Relaxed structures: GeSiCSn

Films of GeSiCSn with (11-20) faces were cut to different thicknesses. Each has the bulk's composition, and bare surfaces. Indices refer to the conventional cell of the ordered crystal (R3m). The in-plane lattice was held at the bulk's, and all atoms relaxed.

GeSiCSn (R3m), relaxed in PBEsol (GPAW):
{"group": "R3m", "cell": {"a": 3.728, "c": 18.387}, "sites": [["C", "3a", 0, 0, 0.4918], ["Ge", "3a", 0, 0, 0.006], ["Si", "3a", 0, 0, 0.3889], ["Sn", "3a", 0, 0, 0.8633]]}

The (11-20) surface of GeSiCSn (R3m), 5.6 Å film, relaxed in PBEsol (GPAW):
12
Lattice="6.4949 -0.0008 0 -2.14 6.0936 0 0 0 16.728" pbc="T T F"
Ge 5.135 3.188 6
C 1.44 6.029 6.677
Si 5.081 0.885 6.766
Sn 1.148 3.926 6.775
Sn 2.428 0.763 8.364
C 2.442 2.981 8.364
Si 4.283 3.445 8.364
Ge 4.378 5.878 8.364
Si 5.081 0.885 9.962
Sn 1.148 3.926 9.953
C 1.44 6.029 10.051
Ge 5.135 3.188 10.729

The (11-20) surface of GeSiCSn (R3m), 7.5 Å film, relaxed in PBEsol (GPAW):
16
Lattice="6.4949 -0.0008 0 -2.14 6.0936 0 0 0 18.5921" pbc="T T F"
Ge 5.138 3.127 5.909
Si 5.076 0.877 6.811
C 1.395 6.054 6.781
Sn 1.059 3.952 6.88
Si 4.22 3.584 8.185
C 2.424 3.036 8.326
Sn 2.425 0.827 8.397
Ge 4.355 5.959 8.411
Ge 5.425 2.913 10.181
Sn 1.355 3.874 10.195
C 1.354 6.083 10.267
Si 5.29 0.537 10.407
Sn 2.129 0.905 11.712
C 2.465 3.008 11.811
Si 4.006 3.923 11.781
Ge 6.208 0.081 12.683

The (11-20) surface of GeSiCSn (R3m), 9.3 Å film, relaxed in PBEsol (GPAW):
20
Lattice="6.4949 -0.0008 0 -2.14 6.0936 0 0 0 20.4561" pbc="T T F"
Ge 5.101 3.16 5.928
Si 5.03 0.885 6.756
C 1.369 6.05 6.787
Sn 1.027 3.959 6.916
Si 4.216 3.59 8.218
Ge 4.346 5.965 8.305
Sn 2.407 0.813 8.429
C 2.415 3.031 8.396
C 3.476 0.035 10.228
Si 5.25 0.621 10.228
Ge 5.403 2.995 10.228
Sn 1.42 3.89 10.228
Sn 2.407 0.813 12.027
C 2.415 3.031 12.06
Si 4.216 3.59 12.238
Ge 4.346 5.965 12.151
Sn 1.027 3.959 13.54
Si 5.03 0.885 13.7
C 1.369 6.05 13.669
Ge 5.101 3.16 14.528

The (11-20) surface of GeSiCSn (R3m), 11.2 Å film, relaxed in PBEsol (GPAW):
24
Lattice="6.4949 -0.0008 0 -2.14 6.0936 0 0 0 22.3201" pbc="T T F"
Ge 5.086 3.145 5.893
Si 5.015 0.898 6.795
C 1.354 6.058 6.845
Sn 0.994 3.965 6.933
Si 4.181 3.595 8.162
Ge 4.333 5.964 8.329
C 2.388 3.044 8.396
Sn 2.386 0.825 8.475
Ge 5.401 2.995 10.127
Sn 1.396 3.881 10.243
C 3.48 0.033 10.285
Si 5.264 0.628 10.255
C 2.41 3.08 12.035
Sn 2.466 0.834 12.077
Si 4.194 3.675 12.065
Ge 4.331 6.041 12.193
Sn 1.316 3.872 13.845
C 1.318 6.091 13.924
Ge 5.403 2.917 13.991
Si 5.251 0.548 14.158
Sn 2.064 0.919 15.387
C 2.424 3.012 15.475
Si 3.945 3.944 15.525
Ge 6.156 0.098 16.428
